Hexagonal CaAuSi2 from first principles

CaAuSi2 was built from CaNiSi2 (P63/mmc) by replacing Ni by Au.

The geometry is from r2SCAN (our DFT code, 500 eV cutoff) under symmetry constraints. Values from PBEsol (our DFT code), the machine-learned potential MACE-MPA-0 and AM05 (VASP) follow a separate relaxation.

Computing times, on virtual CPUs of a shared AMD EPYC server
Method | k-points | One run
r2SCAN (our DFT code) | 11×11×4 | 39 s on 1 CPU
PBEsol (our DFT code) | 11×11×4 | 34 s on 1 CPU
AM05 (VASP) | 11×11×4 | not given
r2SCAN+rVV10 (our DFT code) | 11×11×4 | 26 s on 1 CPU
HSE06 (our DFT code) | 9×9×3 | 34 s on 4 CPUs
MACE-MPA-0 | n/a | under 1 s on 1 CPU
One run is the wall time to compute the 8-atom cell from scratch, at fixed geometry with those k-points, plus any analysis of its bands, orbitals and charges, which differs between methods.

The density of states is a broadened average over interpolated bands, and can be 20% or more from the value at the Fermi level itself.

The crystal is hexagonal, P63/mmc (No. 194), with a = 4.112 Å, c = 11.123 Å. Its sites are Si 4f (2/3, 1/3, 0.0789); Ca 2c (1/3, 2/3, 1/4); Au 2a (0, 0, 0).

Formation energy (eV/atom): r2SCAN gives −0.284, PBEsol gives −0.344, MACE-MPA-0 gives −0.277, AM05 gives −0.334
Volume per atom (Å³): r2SCAN gives 20.36, PBEsol gives 19.78, MACE-MPA-0 gives 20.17, AM05 gives 19.72
Density of states at E_F (states/eV per atom): r2SCAN gives 0.24, PBEsol gives 0.32, AM05 gives 0.33
Highest phonon at Γ (cm⁻¹): PBEsol gives 278, MACE-MPA-0 gives 244

It has no band gap in r2SCAN. It has none in HSE06 either.

At 0 K, SOGGA in the program VASP finds no imaginary vibration at the zone centre, though MACE-MPA-0 finds almost no stiffness against one strain.